Relaxed structures: BeZn2S3

In BeZn2S3, every S atom was replaced by O, Se or Te. Each began in the structure of BeZn2S3, and the atoms and the lattice relaxed within its symmetry.

BeZn2S3 (Imm2), relaxed in r2SCAN:
{"group": "Imm2", "cell": {"a": 3.675, "b": 11.039, "c": 5.24}, "sites": [["Be", "2a", 0, 0, 0.9974], ["S", "2b", 0, 0.5, 0.7179], ["S", "4d", 0, 0.1565, 0.7681], ["Zn", "4d", 0, 0.3368, 0.9993]]}

BeZn2S3 (Imm2), relaxed in r2SCAN+D3(BJ)-ATM:
{"group": "Imm2", "cell": {"a": 3.66, "b": 10.999, "c": 5.222}, "sites": [["Be", "2a", 0, 0, 0.0022], ["S", "2b", 0, 0.5, 0.2823], ["S", "4d", 0, 0.1564, 0.2318], ["Zn", "4d", 0, 0.3368, 0.0009]]}

BeZn2O3 (Imm2), relaxed in r2SCAN:
{"group": "Imm2", "cell": {"a": 2.985, "b": 9.104, "c": 4.372}, "sites": [["Be", "2a", 0, 0, 0.0072], ["O", "2b", 0, 0.5, 0.3024], ["O", "4d", 0, 0.1483, 0.2158], ["Zn", "4d", 0, 0.3382, 0.0044]]}

BeZn2O3 (Imm2), relaxed in r2SCAN+D3(BJ)-ATM:
{"group": "Imm2", "cell": {"a": 2.976, "b": 9.085, "c": 4.364}, "sites": [["Be", "2a", 0, 0, 0.9931], ["O", "2b", 0, 0.5, 0.6974], ["O", "4d", 0, 0.1483, 0.7844], ["Zn", "4d", 0, 0.3382, 0.9953]]}

BeZn2Se3 (Imm2), relaxed in r2SCAN:
{"group": "Imm2", "cell": {"a": 3.876, "b": 11.637, "c": 5.52}, "sites": [["Be", "2a", 0, 0, 0.0021], ["Se", "2b", 0, 0.5, 0.28], ["Se", "4d", 0, 0.1573, 0.2334], ["Zn", "4d", 0, 0.3366, 0.0006]]}

BeZn2Se3 (Imm2), relaxed in PBEsol:
{"group": "Imm2", "cell": {"a": 3.854, "b": 11.566, "c": 5.486}, "sites": [["Be", "2a", 0, 0, 0.0013], ["Se", "2b", 0, 0.5, 0.281], ["Se", "4d", 0, 0.1571, 0.2331], ["Zn", "4d", 0, 0.3367, 0.0007]]}

BeZn2Se3 (Imm2), relaxed in r2SCAN+D3(BJ)-ATM:
{"group": "Imm2", "cell": {"a": 3.859, "b": 11.59, "c": 5.498}, "sites": [["Be", "2a", 0, 0, 0.9983], ["Se", "2b", 0, 0.5, 0.7198], ["Se", "4d", 0, 0.1572, 0.7667], ["Zn", "4d", 0, 0.3366, 0.9992]]}

BeZn2Te3 (Imm2), relaxed in r2SCAN:
{"group": "Imm2", "cell": {"a": 4.209, "b": 12.625, "c": 5.978}, "sites": [["Be", "2a", 0, 0, 0.0011], ["Te", "2b", 0, 0.5, 0.275], ["Te", "4d", 0, 0.1588, 0.2365], ["Zn", "4d", 0, 0.336, 0.0004]]}

BeZn2Te3 (Imm2), relaxed in r2SCAN+D3(BJ)-ATM:
{"group": "Imm2", "cell": {"a": 4.188, "b": 12.565, "c": 5.95}, "sites": [["Be", "2a", 0, 0, 0.0008], ["Te", "2b", 0, 0.5, 0.2752], ["Te", "4d", 0, 0.1587, 0.2364], ["Zn", "4d", 0, 0.336, 0.0006]]}

BeZn2Se3 (Imm2), held on the lattice of BeZn2S3, relaxed in r2SCAN:
{"group": "Imm2", "cell": {"a": 3.675, "b": 11.039, "c": 5.24}, "sites": [["Be", "2a", 0, 0, 0.002], ["Se", "2b", 0, 0.5, 0.7167], ["Se", "4d", 0, 0.1562, 0.7682], ["Zn", "4d", 0, 0.3366, 0.9974]]}

BeZn2Se3 (Imm2), held on the lattice of BeZn2S3, relaxed in PBEsol:
{"group": "Imm2", "cell": {"a": 3.653, "b": 10.969, "c": 5.206}, "sites": [["Be", "2a", 0, 0, 0.9971], ["Se", "2b", 0, 0.5, 0.2846], ["Se", "4d", 0, 0.1558, 0.2313], ["Zn", "4d", 0, 0.3367, 0.0028]]}

BeZn2Se3 (Imm2), held on the lattice of BeZn2S3, relaxed in r2SCAN+D3(BJ)-ATM:
{"group": "Imm2", "cell": {"a": 3.66, "b": 10.999, "c": 5.222}, "sites": [["Be", "2a", 0, 0, 0.0023], ["Se", "2b", 0, 0.5, 0.7165], ["Se", "4d", 0, 0.1561, 0.7684], ["Zn", "4d", 0, 0.3366, 0.9973]]}
